Crystal record: NiSnSb (Pmn21)

The starting structure is a calculated one from the Alexandria database (agm003599865).

The geometry is from r2SCAN (our DFT code, 500 eV cutoff) under symmetry constraints. Values from PBEsol (our DFT code) follow a separate relaxation.

Computing times, on virtual CPUs of a shared AMD EPYC server
Method | k-points | One run
r2SCAN (our DFT code) | 11×7×6 | 2 min on 1 CPU
PBEsol (our DFT code) | 11×7×6 | 70 s on 1 CPU
MS-PBEl (VASP) | 11×7×6 | not given
r2SCAN+rVV10 (our DFT code) | 11×7×6 | 1.7 min on 2 CPUs
HSE06 (our DFT code) | 9×6×5 | 2 min on 4 CPUs
HSE12s (our DFT code) | 9×6×5 | 1.9 min on 4 CPUs
One run is the wall time to compute the 6-atom cell from scratch, at fixed geometry with those k-points, plus any analysis of its bands, orbitals and charges, which differs between methods.

The properties listed below are for a state with no moment on Ni. The plasma energy is the unscreened one, from the bands' slopes on the Fermi surface, which was sampled on a fine grid of its own, and not on the k-mesh. It is not the plasmon's energy, which is shifted by transitions between bands. Among metals that have been measured, Drude fits to optical data mostly come within 10% of such values for simple and noble metals. They are up to about 40% lower for transition metals and their compounds, and lower still for strongly correlated ones. The mean over directions is a root mean square. The product ρλ of resistivity and mean free path follows from the Fermi surface alone, which was sampled on a fine grid of its own, and not on the k-mesh. It assumes one mean free path λ for all electrons, and gives neither ρ nor λ by itself. The smaller it is, the less resistivity a thin film's or wire's surfaces add. As a guide to real films it is rough: among metals that have been measured, fits to resistivity against thickness match it for some, and are larger for most, at times tenfold. The mean over directions is a harmonic one.

Orthorhombic, Pmn21 (No. 31), with a = 3.504 Å, b = 5.469 Å, c = 6.505 Å
Ni 2a (0, 0.239, 0.000)
Sn 2a (0, 0.457, 0.353)
Sb 2a (0, 0.049, 0.642)

Formation energy (eV/atom): r2SCAN gives −0.142, PBEsol gives −0.221
Volume per atom (Å³): r2SCAN gives 20.78, PBEsol gives 20.28
Drude plasma energy (mean over directions), in eV: r2SCAN gives 4.93, PBEsol gives 4.79
Resistivity times mean free path, ρλ (mean over directions), in 10⁻¹⁶ Ω m²: r2SCAN gives 17.3, PBEsol gives 17.1

It has no band gap in r2SCAN, and the states at the Fermi level are mainly Sb p and Ni d. It has none in HSE06 or HSE12s either.

At 0 K, the machine-learned potential SevenNet-l3i5 finds no imaginary vibration in a supercell of 12 atoms.